Relaxed structures: Al2Si2S5O

In Al2Si2S5O, every Al atom was replaced by Ga or In. Each began in the structure of Al2Si2S5O, and the atoms and the lattice relaxed within its symmetry.

Al2Si2S5O (Cm), relaxed in r2SCAN+D3(BJ)-ATM:
{"group": "Cm", "cell": {"a": 5.699, "b": 9.984, "c": 6.137, "beta": 95.89}, "sites": [["Al", "4b", 0.4809, 0.1531, 0.9793], ["O", "2a", 0.3107, 0, 0.8347], ["S", "2a", 0.1577, 0.5, 0.2356], ["S", "4b", 0.1929, 0.1797, 0.2242], ["S", "4b", 0.3071, 0.3307, 0.7544], ["Si", "2a", 0.0313, 0, 0.3135], ["Si", "2a", 0.0382, 0, 0.7004]]}

Ga2Si2S5O (Cm), relaxed in PBEsol:
{"group": "Cm", "cell": {"a": 5.742, "b": 10.146, "c": 6.188, "beta": 95.04}, "sites": [["Ga", "4b", 0.4864, 0.1578, 0.9815], ["O", "2a", 0.3024, 0, 0.8264], ["S", "2a", 0.1558, 0.5, 0.2386], ["S", "4b", 0.1943, 0.1788, 0.2314], ["S", "4b", 0.3076, 0.331, 0.7488], ["Si", "2a", 0.0282, 0, 0.3129], ["Si", "2a", 0.0369, 0, 0.6985]]}

Ga2Si2S5O (Cm), relaxed in r2SCAN:
{"group": "Cm", "cell": {"a": 5.764, "b": 10.203, "c": 6.216, "beta": 95.04}, "sites": [["Ga", "4b", 0.4854, 0.1571, 0.9817], ["O", "2a", 0.3, 0, 0.8261], ["S", "2a", 0.1594, 0.5, 0.2346], ["S", "4b", 0.193, 0.1767, 0.2293], ["S", "4b", 0.3092, 0.3318, 0.7517], ["Si", "2a", 0.029, 0, 0.3147], ["Si", "2a", 0.0366, 0, 0.6991]]}

Ga2Si2S5O (Cm), relaxed in r2SCAN+D3(BJ)-ATM:
{"group": "Cm", "cell": {"a": 5.747, "b": 10.167, "c": 6.181, "beta": 95.11}, "sites": [["Ga", "4b", 0.4856, 0.1572, 0.9815], ["O", "2a", 0.3007, 0, 0.8261], ["S", "2a", 0.1588, 0.5, 0.2359], ["S", "4b", 0.1935, 0.1771, 0.2304], ["S", "4b", 0.3084, 0.3316, 0.7505], ["Si", "2a", 0.0291, 0, 0.3144], ["Si", "2a", 0.0364, 0, 0.6988]]}

In2Si2S5O (Cm), relaxed in PBEsol:
{"group": "Cm", "cell": {"a": 5.979, "b": 10.657, "c": 6.33, "beta": 94.81}, "sites": [["In", "4b", 0.4891, 0.1604, 0.9796], ["O", "2a", 0.2843, 0, 0.8206], ["S", "2a", 0.1677, 0.5, 0.2477], ["S", "4b", 0.1875, 0.1718, 0.2464], ["S", "4b", 0.3173, 0.337, 0.7348], ["Si", "2a", 0.0263, 0, 0.3165], ["Si", "2a", 0.0338, 0, 0.6935]]}

In2Si2S5O (Cm), relaxed in r2SCAN:
{"group": "Cm", "cell": {"a": 6.008, "b": 10.719, "c": 6.361, "beta": 94.86}, "sites": [["In", "4b", 0.4879, 0.1597, 0.9797], ["O", "2a", 0.2827, 0, 0.8193], ["S", "2a", 0.1708, 0.5, 0.2441], ["S", "4b", 0.1857, 0.1699, 0.2438], ["S", "4b", 0.3194, 0.338, 0.7389], ["Si", "2a", 0.0266, 0, 0.3182], ["Si", "2a", 0.034, 0, 0.6938]]}

In2Si2S5O (Cm), relaxed in r2SCAN+D3(BJ)-ATM:
{"group": "Cm", "cell": {"a": 5.988, "b": 10.681, "c": 6.326, "beta": 94.95}, "sites": [["In", "4b", 0.488, 0.1598, 0.9794], ["O", "2a", 0.2831, 0, 0.8198], ["S", "2a", 0.1704, 0.5, 0.2452], ["S", "4b", 0.1864, 0.1703, 0.2452], ["S", "4b", 0.3185, 0.3378, 0.7372], ["Si", "2a", 0.027, 0, 0.3179], ["Si", "2a", 0.0336, 0, 0.6935]]}

In2Si2S5O (Cm), held on the lattice of Al2Si2S5O, relaxed in HSE06:
{"group": "Cm", "cell": {"a": 5.703, "b": 9.993, "c": 6.174, "beta": 95.82}, "sites": [["In", "4b", 0.4916, 0.1632, 0.9785], ["O", "2a", 0.2832, 0, 0.8263], ["S", "2a", 0.1667, 0.5, 0.2561], ["S", "4b", 0.2001, 0.1778, 0.2581], ["S", "4b", 0.3021, 0.3338, 0.7199], ["Si", "2a", 0.0289, 0, 0.6871], ["Si", "2a", 0.0334, 0, 0.3174]]}

In2Si2S5O (Cm), held on the lattice of Al2Si2S5O, relaxed in PBEsol:
{"group": "Cm", "cell": {"a": 5.696, "b": 9.971, "c": 6.142, "beta": 95.8}, "sites": [["In", "4b", 0.4926, 0.1642, 0.9785], ["O", "2a", 0.2837, 0, 0.8275], ["S", "2a", 0.1645, 0.5, 0.2602], ["S", "4b", 0.2034, 0.1795, 0.2628], ["S", "4b", 0.299, 0.3328, 0.7148], ["Si", "2a", 0.028, 0, 0.6859], ["Si", "2a", 0.0339, 0, 0.3142]]}

In2Si2S5O (Cm), held on the lattice of Al2Si2S5O, relaxed in r2SCAN:
{"group": "Cm", "cell": {"a": 5.717, "b": 10.017, "c": 6.17, "beta": 95.86}, "sites": [["In", "4b", 0.4912, 0.1632, 0.9786], ["O", "2a", 0.2838, 0, 0.825], ["S", "2a", 0.1675, 0.5, 0.2557], ["S", "4b", 0.1999, 0.1772, 0.2586], ["S", "4b", 0.3022, 0.3341, 0.72], ["Si", "2a", 0.0286, 0, 0.6872], ["Si", "2a", 0.0334, 0, 0.3176]]}

In2Si2S5O (Cm), held on the lattice of Al2Si2S5O, relaxed in r2SCAN+D3(BJ)-ATM:
{"group": "Cm", "cell": {"a": 5.699, "b": 9.984, "c": 6.136, "beta": 95.89}, "sites": [["In", "4b", 0.4915, 0.1635, 0.9784], ["O", "2a", 0.2839, 0, 0.8254], ["S", "2a", 0.1672, 0.5, 0.2567], ["S", "4b", 0.2009, 0.1776, 0.26], ["S", "4b", 0.3012, 0.3339, 0.7186], ["Si", "2a", 0.0281, 0, 0.687], ["Si", "2a", 0.0338, 0, 0.3168]]}
